Ta3MnFe2 (P4/mmm)

Ta3MnFe2 was derived from Ti3MnFe2 (P4/mmm) by replacing Ti by Ta.

GPAW relaxed the cell in PBEsol, with GPAW's PBE PAW data sets, plane waves to 550 eV, Gaussian smearing of 0.1 eV. A copy was also relaxed with the machine-learned potential PET-OMat-S and r2SCAN (GPAW).

Computing times, on virtual CPUs of a shared Intel Xeon server
Method | k-points | One run
PBEsol (GPAW) | 12×12×4 | 2.2 min on 6 CPUs
TM (VASP) | 12×12×4 | not given
r2SCAN (GPAW) | 12×12×4 | 5.3 min on 8 CPUs
PET-OMat-S | n/a | under 1 s on 1 CPU
PBEsol+DMFT (w2dynamics) | 16×16×6 | not given
One run is the wall time to compute the 6-atom cell from scratch, at fixed geometry with those k-points, plus any analysis of its bands, orbitals and charges, which differs between methods. DMFT's k-points and times are for primitive cells, which can have fewer atoms, and one run covers its bands and all the iterations of its loop.

The formation energy's elemental references include antiferromagnetic fcc Mn. The density of states is a broadened average over interpolated bands, and can be 20% or more from the value at the Fermi level itself. Bulk Ta3MnFe2 was computed with parallel spins. At its relaxed geometry under PBEsol, one antiparallel start ends about 75 meV per magnetic atom higher, and no other order was tried.

data_Ta3MnFe2
_symmetry_space_group_name_H-M 'P4/mmm'
_symmetry_Int_Tables_number 123
_cell_length_a 3.03
_cell_length_b 3.03
_cell_length_c 9.116
_cell_angle_alpha 90
_cell_angle_beta 90
_cell_angle_gamma 90
loop_
_atom_site_label
_atom_site_fract_x
_atom_site_fract_y
_atom_site_fract_z
Ta1 0 0 0
Ta2 0 0 0.3341
Mn1 0.5 0.5 0.5
Fe1 0.5 0.5 0.1683

At 0 K, PBEsol in the program VASP finds no imaginary vibration at the zone centre.

Property | Method and value
Formation energy (eV/atom) | PBEsol gives −0.208, PET-OMat-S gives −0.201
Spin moment per atom (μB) | PBEsol gives 0.28, r2SCAN gives 0.32
Volume per atom (Å³) | PBEsol gives 13.95, PET-OMat-S gives 14.35, r2SCAN gives 14.40
Bulk modulus (GPa) | PBEsol gives 247, PET-OMat-S gives 214, r2SCAN gives 222
Density of states at E_F (states/eV per atom) | PBEsol gives 0.64, r2SCAN gives 0.50
Shear modulus (GPa) | PBEsol gives 87, PET-OMat-S gives 75, r2SCAN gives 96

It has no band gap in PBEsol, and the states at the Fermi level are mainly Fe d and Ta d. Dynamical mean-field theory (PBEsol+DMFT in w2dynamics; U = 6.6 eV and J = 0.82 eV on Fe d; U = 6 eV and J = 0.76 eV on Mn d) describes the paramagnet at 600 K. Such results depend on U and J. The paramagnet is a metal whose quasiparticles are damped, so its mass enhancement is rough. It has a mass enhancement of 2.0 and unscreened d moments of up to 0.8 μB.